Crystal record: TiMo2CN2 (Cm)

The starting structure is that of MoN (P-6m2), with 1/3 of the Mo replaced by Ti and 1/3 of the N replaced by C in one ordered arrangement.

How was it computed?
Structure relaxed by PBEsol in our DFT code. Relaxed separately: the hybrid HSE06 (our DFT code).

Computing times, on virtual CPUs of a shared AMD EPYC server
Method | k-points | One run
PBEsol (our DFT code) | 13×13×6 | 62 s on 1 CPU
TM (VASP) | 13×13×6 | not given
r2SCAN (our DFT code) | 13×13×6 | 55 s on 1 CPU
HSE06 (our DFT code) | 11×11×5 | 54 s on 4 CPUs
HSEsol (our DFT code) | 11×11×5 | 55 s on 4 CPUs
PBEsol+DMFT (w2dynamics) | 12×12×6 | not given
One run is the wall time to compute the 6-atom cell from scratch, at fixed geometry with those k-points, plus any analysis of its bands, orbitals and charges, which differs between methods. DMFT's k-points and times are for primitive cells, which can have fewer atoms, and one run covers its bands and all the iterations of its loop.

The formation energy's elemental references include diamond-cubic C. The plasma energy is the unscreened one, from the bands' slopes on the Fermi surface, which was sampled on a fine grid of its own, and not on the k-mesh. It is not the plasmon's energy, which is shifted by transitions between bands. Among metals that have been measured, Drude fits to optical data mostly come within 10% of such values for simple and noble metals. They are up to about 40% lower for transition metals and their compounds, and lower still for strongly correlated ones. The mean over directions is a root mean square. The resistivity is only the part that phonons cause in a perfect, ordered crystal, by the Boltzmann equation with harmonic phonons and no thermal expansion. In tests, half of 74 compounds measured 1.1 to 2 times r2SCAN's value, or 1.2 to 2.1 times PBEsol's, in part from their defects. A quarter measured more, carbides often several times as much, and a few about a third less than was computed. The mean over directions is the inverse of the mean conductivity, and is near a polycrystal's value. HSE06 tends to make a metal's bands too wide and its moments too large, so a GGA is often nearer to measurement.

What does the calculation predict?
Method | Formation energy (eV/atom) | Volume per atom (Å³) | Resistivity from phonons at 300 K (mean over directions), in μΩ cm | Drude plasma energy (mean over directions), in eV
PBEsol | −0.895 | 9.80 | 22.7 | 2.22
HSE06 | −0.810 | 9.79 | n/a | n/a

It has no band gap in PBEsol, and the states at the Fermi level are mainly Mo d and Ti d. It has none in HSE06 or HSEsol either. Dynamical mean-field theory (PBEsol+DMFT in w2dynamics; U = 3.7 eV and J = 0.53 eV on Mo d; U = 4.6 eV and J = 0.57 eV on Ti d; a static U of 6 eV on N p) describes the paramagnet at 600 K. Such results depend on U and J, and some true Mott insulators stay metals. The paramagnet is a Fermi liquid. It has a mass enhancement of 1.1 and no large unscreened d moment.

What is known of its stability?
At 0 K, PBEsol finds no imaginary vibration in a supercell of 300 atoms.

Where are the atoms?
The crystal is monoclinic (Cm). Its primitive cell in extended XYZ format, in Å:
6
Lattice="3.7163 -1.4283 -0.0407 3.7163 1.4283 -0.0407 -1.1792 0 5.5529" pbc="T T T"
C 6.298 0 3.295
N 0.933 0 5.226
N 4.229 0 1.502
Ti -1.177 0 5.55
Mo 2.074 0 1.823
Mo 4.181 0 3.659